Relaxed structures: CrSi2

In CrSi2, every Cr atom was replaced by Mo or W. Each began in the structure of CrSi2, and the atoms and the lattice relaxed within its symmetry.

MoSi2 (P6222), held on the lattice of CrSi2, relaxed in PBE (Quantum ESPRESSO):
{"group": "P6_222", "cell": {"a": 4.406, "c": 6.362}, "sites": [["Mo", "3d", 0, 0.5, "1/6"], ["Si", "6j", 0.1638, 0.3276, 0.5]]}
